Crystal record: HfTa4C5 (I4/m)

The starting structure is that of TaC (Fm-3m), with 1/5 of the Ta replaced by Hf in one ordered arrangement.

The geometry is from r2SCAN (our DFT code, 500 eV cutoff) under symmetry constraints. Values from PBEsol (our DFT code) and the machine-learned potential PET-OMat-S follow a separate relaxation.

Computing times, on virtual CPUs of a shared AMD EPYC server
Method | k-points | One run
r2SCAN (our DFT code) | 8×8×8 | 73 s on 1 CPU
r2SCAN (VASP) | 8×8×8 | not given
PBEsol (our DFT code) | 8×8×8 | 44 s on 1 CPU
SCAN+rVV10 (VASP) | 8×8×8 | not given
r2SCAN+SOC (our DFT code) | 8×8×8 | 95 s on 2 CPUs
HSE06 (our DFT code) | 8×8×8 | 48 s on 8 CPUs
PET-OMat-S | n/a | under 1 s on 1 CPU
One run is the wall time to compute the 10-atom cell from scratch, at fixed geometry with those k-points, plus any analysis of its bands, orbitals and charges, which differs between methods.

The formation energy's elemental references include diamond-cubic C. The density of states is a broadened average over interpolated bands, and can be 20% or more from the value at the Fermi level itself.

The crystal is tetragonal (I4/m). Its primitive cell in fractional coordinates:
a, b, c = 5.501, 5.501, 5.501 Å; α, β, γ = 99.61°, 99.61°, 131.77°
C 0.9002 0.6968 0.597
C 0.6968 0.0998 0.7966
C 0.5 0.5 0
C 0.3032 0.9002 0.2034
C 0.0998 0.3032 0.403
Hf 0 0 0
Ta 0.7998 0.3996 0.1994
Ta 0.6004 0.7998 0.4002
Ta 0.3996 0.2002 0.5998
Ta 0.2002 0.6004 0.8006

Property | Method and value
Formation energy (eV/atom) | r2SCAN gives −0.839, PBEsol gives −0.767, PET-OMat-S gives −0.733
Volume per atom (Å³) | r2SCAN gives 11.33, PBEsol gives 11.15, PET-OMat-S gives 11.45
Bulk modulus (GPa) | PBEsol gives 326, PET-OMat-S gives 295
Density of states at E_F (states/eV per atom) | r2SCAN gives 0.28, PBEsol gives 0.29
Shear modulus (GPa) | PBEsol gives 231, PET-OMat-S gives 184

It has no band gap in r2SCAN, and the states at the Fermi level are mainly Ta d. It has none in HSE06 either.

A sample of this composition has been made, with a cell that fits Fm-3m (Deadmore, 1966).

At 0 K, PBEsol finds no imaginary vibration at the zone centre.